Relaxed structures: Mg3ZnO4

Hydrostatic pressure was applied to Mg3ZnO4. The atoms and the lattice relaxed at each pressure.

Mg3ZnO4 (Imm2), relaxed in BEEF-vdW (VASP):
{"group": "Imm2", "cell": {"a": 3.516, "b": 8.672, "c": 6.08}, "sites": [["Mg", "2a", 0, 0, 0.6692], ["Mg", "4d", 0, 0.2494, 0.3334], ["O", "2a", 0, 0, 0.3346], ["O", "2b", 0, 0.5, 0.3318], ["O", "4d", 0, 0.2433, 0.6669], ["Zn", "2b", 0, 0.5, 0.6638]]}

Mg3ZnO4 (Imm2), at 4 GPa, relaxed in r2SCAN (VASP):
{"group": "Imm2", "cell": {"a": 3.447, "b": 8.387, "c": 5.954}, "sites": [["Mg", "2a", 0, 0, 0.6688], ["Mg", "4d", 0, 0.2495, 0.3332], ["O", "2a", 0, 0, 0.3345], ["O", "2b", 0, 0.5, 0.3316], ["O", "4d", 0, 0.2447, 0.667], ["Zn", "2b", 0, 0.5, 0.6646]]}

Mg3ZnO4 (Imm2), at 4 GPa, relaxed in PBEsol (VASP):
{"group": "Imm2", "cell": {"a": 3.455, "b": 8.408, "c": 5.96}, "sites": [["Mg", "2a", 0, 0, 0.6693], ["Mg", "4d", 0, 0.2492, 0.333], ["O", "2a", 0, 0, 0.3338], ["O", "2b", 0, 0.5, 0.3323], ["O", "4d", 0, 0.2446, 0.6671], ["Zn", "2b", 0, 0.5, 0.6645]]}

Mg3ZnO4 (Imm2), at 4 GPa, relaxed in BEEF-vdW (VASP):
{"group": "Imm2", "cell": {"a": 3.483, "b": 8.574, "c": 6.022}, "sites": [["Mg", "2a", 0, 0, 0.669], ["Mg", "4d", 0, 0.2494, 0.3334], ["O", "2a", 0, 0, 0.335], ["O", "2b", 0, 0.5, 0.3312], ["O", "4d", 0, 0.2436, 0.667], ["Zn", "2b", 0, 0.5, 0.664]]}

Mg3ZnO4 (Imm2), at 8 GPa, relaxed in r2SCAN (VASP):
{"group": "Imm2", "cell": {"a": 3.423, "b": 8.321, "c": 5.903}, "sites": [["Mg", "2a", 0, 0, 0.6689], ["Mg", "4d", 0, 0.2495, 0.3331], ["O", "2a", 0, 0, 0.3347], ["O", "2b", 0, 0.5, 0.3311], ["O", "4d", 0, 0.2447, 0.6672], ["Zn", "2b", 0, 0.5, 0.6649]]}

Mg3ZnO4 (Imm2), at 8 GPa, relaxed in PBEsol (VASP):
{"group": "Imm2", "cell": {"a": 3.429, "b": 8.339, "c": 5.908}, "sites": [["Mg", "2a", 0, 0, 0.6692], ["Mg", "4d", 0, 0.2493, 0.333], ["O", "2a", 0, 0, 0.334], ["O", "2b", 0, 0.5, 0.3318], ["O", "4d", 0, 0.2447, 0.6672], ["Zn", "2b", 0, 0.5, 0.6647]]}

Mg3ZnO4 (Imm2), at 8 GPa, relaxed in BEEF-vdW (VASP):
{"group": "Imm2", "cell": {"a": 3.455, "b": 8.491, "c": 5.97}, "sites": [["Mg", "2a", 0, 0, 0.6689], ["Mg", "4d", 0, 0.2494, 0.3334], ["O", "2a", 0, 0, 0.3354], ["O", "2b", 0, 0.5, 0.3307], ["O", "4d", 0, 0.2438, 0.6671], ["Zn", "2b", 0, 0.5, 0.6641]]}

Mg3ZnO4 (Imm2), at 12 GPa, relaxed in r2SCAN (VASP):
{"group": "Imm2", "cell": {"a": 3.401, "b": 8.262, "c": 5.855}, "sites": [["Mg", "2a", 0, 0, 0.6689], ["Mg", "4d", 0, 0.2495, 0.3329], ["O", "2a", 0, 0, 0.3348], ["O", "2b", 0, 0.5, 0.3307], ["O", "4d", 0, 0.2448, 0.6673], ["Zn", "2b", 0, 0.5, 0.6651]]}

Mg3ZnO4 (Imm2), at 12 GPa, relaxed in PBEsol (VASP):
{"group": "Imm2", "cell": {"a": 3.406, "b": 8.277, "c": 5.858}, "sites": [["Mg", "2a", 0, 0, 0.6693], ["Mg", "4d", 0, 0.2493, 0.3328], ["O", "2a", 0, 0, 0.3341], ["O", "2b", 0, 0.5, 0.3312], ["O", "4d", 0, 0.2447, 0.6674], ["Zn", "2b", 0, 0.5, 0.6649]]}

Mg3ZnO4 (Imm2), at 12 GPa, relaxed in BEEF-vdW (VASP):
{"group": "Imm2", "cell": {"a": 3.429, "b": 8.419, "c": 5.922}, "sites": [["Mg", "2a", 0, 0, 0.6691], ["Mg", "4d", 0, 0.2493, 0.3333], ["O", "2a", 0, 0, 0.3357], ["O", "2b", 0, 0.5, 0.3303], ["O", "4d", 0, 0.2439, 0.6672], ["Zn", "2b", 0, 0.5, 0.6641]]}
